Relaxed structures: SiO2

Biaxial strain was applied to SiO2 in the (0001) plane. Positive strain is tensile. The atoms and the rest of the lattice relaxed, so that the only stress is the imposed one.

SiO2 (P3221), -1% biaxial strain in the (0001) plane, relaxed in LDA (VASP):
{"group": "P3_221", "cell": {"a": 4.828, "c": 5.395}, "sites": [["O", "6c", 0.1276, 0.7183, 0.5579], ["Si", "3a", 0, 0.4615, "1/3"]]}

SiO2 (P3221), -1% biaxial strain in the (0001) plane, relaxed in LAK (VASP):
{"group": "P3_221", "cell": {"a": 4.853, "c": 5.423}, "sites": [["O", "6c", 0.135, 0.7236, 0.5533], ["Si", "3a", 0, 0.4645, "1/3"]]}

SiO2 (P3221), -0.5% biaxial strain in the (0001) plane, relaxed in r2SCAN (VASP):
{"group": "P3_221", "cell": {"a": 4.9, "c": 5.43}, "sites": [["O", "6c", 0.1414, 0.7287, 0.55], ["Si", "3a", 0, 0.4676, "1/3"]]}

SiO2 (P3221), -0.5% biaxial strain in the (0001) plane, relaxed in LDA (VASP):
{"group": "P3_221", "cell": {"a": 4.853, "c": 5.389}, "sites": [["O", "6c", 0.1309, 0.7206, 0.5565], ["Si", "3a", 0, 0.4628, "1/3"]]}

SiO2 (P3221), -0.5% biaxial strain in the (0001) plane, relaxed in LAK (VASP):
{"group": "P3_221", "cell": {"a": 4.878, "c": 5.414}, "sites": [["O", "6c", 0.1381, 0.7259, 0.5519], ["Si", "3a", 0, 0.4657, "1/3"]]}

SiO2 (P3221), +0.5% biaxial strain in the (0001) plane, relaxed in r2SCAN (VASP):
{"group": "P3_221", "cell": {"a": 4.949, "c": 5.414}, "sites": [["O", "6c", 0.148, 0.7337, 0.5466], ["Si", "3a", 0, 0.4704, "1/3"]]}

SiO2 (P3221), +0.5% biaxial strain in the (0001) plane, relaxed in LDA (VASP):
{"group": "P3_221", "cell": {"a": 4.902, "c": 5.376}, "sites": [["O", "6c", 0.1374, 0.7254, 0.5534], ["Si", "3a", 0, 0.4655, "1/3"]]}

SiO2 (P3221), +0.5% biaxial strain in the (0001) plane, relaxed in LAK (VASP):
{"group": "P3_221", "cell": {"a": 4.927, "c": 5.398}, "sites": [["O", "6c", 0.1446, 0.7308, 0.5488], ["Si", "3a", 0, 0.4684, "1/3"]]}

SiO2 (P3221), +1% biaxial strain in the (0001) plane, relaxed in LDA (VASP):
{"group": "P3_221", "cell": {"a": 4.926, "c": 5.369}, "sites": [["O", "6c", 0.1407, 0.7279, 0.5518], ["Si", "3a", 0, 0.4669, "1/3"]]}

SiO2 (P3221), +1% biaxial strain in the (0001) plane, relaxed in LAK (VASP):
{"group": "P3_221", "cell": {"a": 4.951, "c": 5.389}, "sites": [["O", "6c", 0.1479, 0.7333, 0.5471], ["Si", "3a", 0, 0.4698, "1/3"]]}

SiO2 (P3221), +1% biaxial strain in the (0001) plane, other dimensions held, relaxed in r2SCAN (VASP):
{"group": "P3_221", "cell": {"a": 4.974, "c": 5.423}, "sites": [["O", "6c", 0.1528, 0.7375, 0.5437], ["Si", "3a", 0, 0.4726, "1/3"]]}

SiO2 (P3221), +1% biaxial strain in the (0001) plane, other dimensions held, relaxed in LDA (VASP):
{"group": "P3_221", "cell": {"a": 4.926, "c": 5.382}, "sites": [["O", "6c", 0.1414, 0.7285, 0.5512], ["Si", "3a", 0, 0.4673, "1/3"]]}

SiO2 (P3221), +1% biaxial strain in the (0001) plane, other dimensions held, relaxed in LAK (VASP):
{"group": "P3_221", "cell": {"a": 4.951, "c": 5.406}, "sites": [["O", "6c", 0.1489, 0.7342, 0.5462], ["Si", "3a", 0, 0.4704, "1/3"]]}
